Computed properties of Ta3S5Te (Cm)

The starting structure is that of TaS2 (R-3m), with 1/6 of the S replaced by Te in one ordered arrangement.

Structure relaxed by PBE+D3(BJ) in the program GPAW.

Computing times, on virtual CPUs of a shared server
Method | k-points | One run
PBE+D3(BJ) (GPAW) | 10×5×10 | 5.3 min on 8 CPUs
One run is the wall time to compute the 9-atom cell from scratch, at fixed geometry with those k-points, plus any analysis of its bands, orbitals and charges, which differs between methods.

The density of states is a broadened average over interpolated bands, and can be 20% or more from the value at the Fermi level itself. The formation energy's elemental references include the S8 molecule. The k-mesh alone can make changes of about 3% in the density of states, so its trend here is hardly resolved.

{"space_group": "Cm (No. 8)", "abc_angstrom": [15.814, 3.327, 7.45], "angles": [90, 108.6, 90], "sites": [["S", "2a", 0.505, 0, 0.7637], ["S", "2a", 0.1777, 0, 0.5606], ["S", "2a", 0.4893, 0, 0.2479], ["S", "2a", 0.1643, 0, 0.075], ["S", "2a", 0.8303, 0, 0.9315], ["Te", "2a", 0.8399, 0, 0.3991], ["Ta", "2a", 0.9991, 0, 0.0085], ["Ta", "2a", 0.3482, 0, 0.7134], ["Ta", "2a", 0.6463, 0, 0.3003]]}

Formation energy (eV/atom): PBE+D3(BJ) gives −1.023
Volume per atom (Å³): PBE+D3(BJ) gives 20.64
Density of states at E_F (states/eV per atom): PBE+D3(BJ) gives 0.34

It has no band gap in PBE+D3(BJ), and the states at the Fermi level are mainly Ta d and S p.